Relaxed structures: Gd3CI3

In Gd3CI3, one Gd atom in 12 (3-fold site) was replaced by Y or Zr. All runs used one cell of 28 atoms, in which the atoms and the lattice relaxed.

Gd3CI3 (P21/m), spin-polarized, relaxed in PBEsol:
{"group": "P2_1/m", "cell": {"a": 8.568, "b": 3.881, "c": 11.628, "beta": 92.0}, "sites": [["C", "2e", 0.1169, 0.75, 0.6161], ["Gd", "2e", 0.0843, 0.75, 0.3976], ["Gd", "2e", 0.1129, 0.75, 0.8219], ["Gd", "2e", 0.299, 0.25, 0.6162], ["I", "2e", 0.1495, 0.75, 0.1218], ["I", "2e", 0.3818, 0.25, 0.8758], ["I", "2e", 0.3844, 0.25, 0.3624]]}

Y substituting for Gd (3-fold site) in Gd3CI3 (P21/m), 1 in 12, spin-polarized, relaxed in PBEsol:
28
Lattice="0 -7.754 0 8.5666 0 0.0335 -0.4488 -3.877 11.6109" pbc="T T T"
I 1.229 -4.846 1.446
I 1.227 -0.969 1.417
I 5.238 -4.846 1.462
I 5.237 -0.969 1.464
Gd 7.519 -6.784 2.095
Gd 7.519 -2.908 2.095
I 3.121 -6.779 4.219
I 3.121 -2.914 4.219
Gd 5.839 -8.723 4.48
C 7.399 -6.779 4.484
Gd 5.835 -4.846 4.479
C 7.399 -2.914 4.484
Gd 0.547 -8.723 4.62
Y 0.533 -4.846 4.627
Gd 7.576 -6.784 7.022
Gd 7.576 -2.908 7.022
C 0.729 -4.846 7.149
C 0.726 -8.723 7.157
Gd 2.285 -6.782 7.163
Gd 2.285 -2.911 7.163
I 4.988 -8.723 7.423
I 4.987 -4.846 7.425
Gd 0.599 -8.723 9.543
Gd 0.599 -4.846 9.542
I 2.877 -10.661 10.184
I 6.891 -10.662 10.225
I 2.877 -6.785 10.184
I 6.891 -6.785 10.225

Zr substituting for Gd (3-fold site) in Gd3CI3 (P21/m), 1 in 12, spin-polarized, relaxed in PBEsol:
28
Lattice="0 -7.7156 0 8.5275 0 0.0237 -0.4599 -3.8578 11.5969" pbc="T T T"
I 1.237 -0.964 1.389
I 1.235 -4.822 1.548
I 5.218 -4.822 1.463
I 5.215 -0.964 1.467
Gd 7.506 -6.746 2.104
Gd 7.506 -2.898 2.104
I 3.062 -6.715 4.204
I 3.062 -2.93 4.204
Gd 5.85 -8.68 4.469
C 7.432 -6.68 4.49
Gd 5.788 -4.822 4.482
C 7.432 -2.964 4.49
Gd 0.56 -8.68 4.614
Zr 0.411 -4.822 4.708
Gd 7.526 -6.735 6.994
C 0.68 -4.822 7.037
Gd 7.526 -2.909 6.994
C 0.716 -8.68 7.143
Gd 2.261 -6.748 7.123
Gd 2.261 -2.896 7.123
I 4.949 -8.68 7.398
I 4.95 -4.822 7.42
Gd 0.583 -8.68 9.512
Gd 0.578 -4.822 9.467
I 2.855 -10.612 10.155
I 6.847 -10.61 10.216
I 6.847 -6.751 10.216
I 2.855 -6.748 10.155
